Triclinic AuGaClBr3 from first principles

AuGaClBr3 was modelled from CuGaClBr3 (P1) by replacing Cu by Au.

How was it computed?
The geometry is from PBEsol (VASP, 500 eV cutoff). Single-point runs followed with the hybrid HSE06 (VASP). Values from the machine-learned potential PET-OMAD-S follow a separate relaxation.

Computing times, on virtual CPUs of a shared AMD EPYC server
Method | k-points | One run
PBEsol (VASP) | 5×5×5 | 4.2 min on 1 CPU
r2SCAN (VASP) | 5×5×5 | 2.6 min on 12 CPUs
DD-r2SCANH (VASP) | 3×3×3 | 2.9 min on 16 CPUs
HSE06 (VASP) | 3×3×3 | 3.3 min on 16 CPUs
PET-OMAD-S | n/a | under 1 s on 1 CPU
One run is the wall time to compute the 6-atom cell from scratch, at fixed geometry with those k-points, plus any analysis of its bands, orbitals and charges, which differs between methods. One run of DD-r2SCANH (VASP) leaves out the run for its permittivity. Semilocal runs correct the energies, forces and stresses of HSE06 (VASP) for a coarse k-mesh, and a single run's time leaves them out.

An atom moved by 1.0 Å as the cell relaxed, so its bonds may not be those that it was built with. The formation energy's elemental references include the Br2 molecule. The HSE06 k-mesh is coarse, which can put its gap about 0.05 eV off.

Where are the atoms?
The crystal is triclinic (P1). Its primitive cell in extended XYZ format, in Å:
6
Lattice="6.0496 -0.0927 -0.0318 -0.0957 6.4631 0.0431 -2.881 -3.1223 5.1931" pbc="T T T"
Cl -1.279 1.934 3.727
Au -0.031 0.042 0.985
Ga -0.045 3.27 2.587
Br 1.371 2.003 1.091
Br 1.398 -1.754 3.722
Br 4.555 4.424 1.074

What is known of its stability?
At 0 K, PBEsol finds a vibration that is very soft or unstable, though PBEsol in the program GPAW finds no imaginary vibration at the zone centre.

What does the calculation predict?
Property | PBEsol | HSE06 | PET-OMAD-S
Band gap (eV) | 2.33 | 3.64 | n/a
Formation energy (eV/atom) | −0.698 | n/a | −0.668
Volume per atom (Å³) | 33.87 | n/a | 34.21
Bulk modulus (GPa) | 3 | n/a | 3
Harmonic-mean electron mass (m_e) | 0.484 | 0.474 | n/a

In PBEsol the gap is indirect; the valence edge is mainly Au d and Br p. In GPAW, PBEsol gives a band gap of 2.11 eV. The hybrid DD-r2SCANH in the program VASP disagrees on the band gap, giving 4.97 eV. Local-orbital PBEsol in the program SIESTA has no result, as it relaxes the crystal to another structure.